Crystal record: SiSbBr (P3m1)

SiSbBr was modelled from SiAsI (P3m1; itself made from PtTe2 by substitution) by replacing As by Sb, then replacing I by Br.

rev-vdW-DF2: plane-wave DFT (VASP), gave the structure
r2SCAN+rVV10: meta-GGA DFT (VASP), at the rev-vdW-DF2 geometry

Computing times, on virtual CPUs of a shared server
Method | k-points | One run
rev-vdW-DF2 (VASP) | 10×10×6 | 36 s on 1 CPU
r2SCAN+rVV10 (VASP) | 10×10×6 | 2.6 min on 1 CPU
One run is the wall time to compute the 3-atom cell from scratch, at fixed geometry with those k-points, plus any analysis of its bands, orbitals and charges, which differs between methods.

A machine-learned potential finds that this structure, once disturbed, distorts and gains at least 249 meV per atom. The density of states is a broadened average over interpolated bands, and can be 20% or more from the value at the Fermi level itself. The formation energy's elemental references include the Br2 molecule. The Fermi velocity is from interpolated bands, which at times puts it 10 to 20% too low.

Trigonal, P3m1 (No. 156), with a = 3.989 Å, c = 5.807 Å
Si 1b (1/3, 2/3, 0.957)
Sb 1a (0, 0, 0.745)
Br 1c (2/3, 1/3, 0.298)

Property | rev-vdW-DF2 | r2SCAN+rVV10
Formation energy (eV/atom) | −0.013 | n/a
Volume per atom (Å³) | 26.68 | n/a
Density of states at E_F (states/eV per atom) | 0.35 | 0.28
Mean Fermi velocity (10⁵ m/s) | 4.5 | 4.6

It has no band gap in rev-vdW-DF2, and the states at the Fermi level are mainly Br p and Sb p.